MgNbCo2 (P4/mmm)

This crystal was derived from MgTaPt2 (P4/mmm) by replacing Ta by Nb, then replacing Pt by Co.

Method
The geometry is from r2SCAN (our DFT code, 500 eV cutoff) under symmetry constraints. Values from the hybrid HSEsol (our DFT code), PBEsol (our DFT code) and the machine-learned potential PET-OMat-S follow a separate relaxation.

Computing times, on virtual CPUs of a shared AMD EPYC server
Method | k-points | One run
r2SCAN (our DFT code) | 12×12×5 | 42 s on 1 CPU
r2SCAN (VASP) | 12×12×5 | not given
PBEsol (our DFT code) | 12×12×5 | 57 s on 1 CPU
r2SCAN+SOC (VASP) | 12×12×5 | not given
r2SCAN (our DFT code, second run) | 12×12×5 | 35 s on 1 CPU
r2SCAN-L (VASP) | 12×12×5 | not given
HSEsol (our DFT code) | 10×10×4 | 62 s on 4 CPUs
RPA@PBEsol (VASP) | n/a | not given
PET-OMat-S | n/a | under 1 s on 1 CPU
One run is the wall time to compute the 4-atom cell from scratch, at fixed geometry with those k-points, plus any analysis of its bands, orbitals and charges, which differs between methods. The RPA's time for a cell covers about twenty starts of its program, on the primitive cell and several k-meshes, which count as one run.

The cell's proportions changed by 33% as it relaxed. r2SCAN tends to overstate a metal's moments. HSEsol tends to make a metal's bands too wide and its moments too large, so a GGA is often nearer to measurement. HSEsol is HSE06's screened hybrid on PBEsol in place of PBE. The density of states is a broadened average over interpolated bands, and can be 20% or more from the value at the Fermi level itself. The spins were started parallel, and another order may lie lower.

Structure
data_MgNbCo2
_symmetry_space_group_name_H-M 'P4/mmm'
_symmetry_Int_Tables_number 123
_cell_length_a 3.051
_cell_length_b 3.051
_cell_length_c 6.231
_cell_angle_alpha 90
_cell_angle_beta 90
_cell_angle_gamma 90
loop_
_atom_site_label
_atom_site_fract_x
_atom_site_fract_y
_atom_site_fract_z
Mg1 0 0 0
Nb1 0 0 0.5
Co1 0.5 0.5 0.276

Properties
Property | r2SCAN | HSEsol | PBEsol | PET-OMat-S
Formation energy (eV/atom) | −0.027 | n/a | −0.063 | −0.070
Spin moment per atom (μB) | 0.36 | 0.50 | 0.16 | n/a
Volume per atom (Å³) | 14.50 | 14.69 | 13.92 | 14.49
Bulk modulus (GPa) | n/a | 103 | 126 | 109
Density of states at E_F (states/eV per atom) | 0.55 | 0.37 | 0.81 | n/a
Shear modulus (GPa) | n/a | 77 | 61 | 52

It has no band gap in r2SCAN, and the states at the Fermi level are mainly Co d and Nb d. It has none in HSEsol either. The hybrid HSE06 in our DFT code has no result, as its electronic state failed the program's own checks.

Stability
At 0 K, r2SCAN finds no imaginary vibration at the zone centre. The RPA's numerical error is about 5 meV per atom in a crystal with a clear gap and 15 in one without (40 in a magnetic metal), or at times three times that, so it doesn't resolve smaller differences. Its formation energies count from magnetic elements whose own energies can be 0.1 to 0.2 eV per atom off. In RPA@PBEsol (VASP), at the r2SCAN geometry and so with some strain energy, this crystal's formation energy from the elements is −0.015 eV/atom.